Computed properties of EuMnSb2 (I4/mmm)

EuMnSb2 was derived from BaMnSb2 (I4/mmm) by replacing Ba by Eu.

How was it computed?
Structure relaxed by PBE in the program VASP. Also run on that structure: all-electron PW91 (FLEUR). Relaxed separately: the machine-learned potential PET-OMat-S.

Computing times, on virtual CPUs of a shared server
Method | k-points | One run
PBE (VASP) | 9×9×9 | 8.7 min on 16 CPUs
PET-OMat-S | n/a | under 1 s on 1 CPU
One run is the wall time to compute the 8-atom cell from scratch, at fixed geometry with those k-points, plus any analysis of its bands, orbitals and charges, which differs between methods.

The formation energy's elemental references include antiferromagnetic fcc Mn. PBE: Without U the 4f levels lie too near the Fermi level. PW91: The open 4f shell is treated as ordinary bands, which puts it at or too near the Fermi level, so gaps aren't realistic. Bulk EuMnSb2 was computed with parallel spins. At its relaxed geometry under PBE, one antiparallel start ends about 120 meV per magnetic atom lower, so the moment, gap and stability given are not the ground state's.

Where are the atoms?
data_EuMnSb2
_symmetry_space_group_name_H-M 'I4/mmm'
_symmetry_Int_Tables_number 139
_cell_length_a 4.404
_cell_length_b 4.404
_cell_length_c 21.184
_cell_angle_alpha 90
_cell_angle_beta 90
_cell_angle_gamma 90
loop_
_atom_site_label
_atom_site_fract_x
_atom_site_fract_y
_atom_site_fract_z
Mn1 0 0.5 0.25
Sb1 0 0 0.3249
Sb2 0 0.5 0
Eu1 0 0 0.1175

What does the calculation predict?
Method | Formation energy (eV/atom) | Spin moment per atom (μB) | Volume per atom (Å³) | Bulk modulus (GPa)
PBE | −0.500 | 2.62 | 25.68 | n/a
PET-OMat-S | −0.482 | n/a | 26.48 | 17
PW91 | n/a | 2.62 | n/a | n/a

It has no band gap in PBE, and the states at the Fermi level are mainly Eu f and Mn d.

What is known of its stability?
At 0 K, PET-OMat-S finds it unstable, with imaginary vibration at the zone centre (down to 32i cm⁻¹).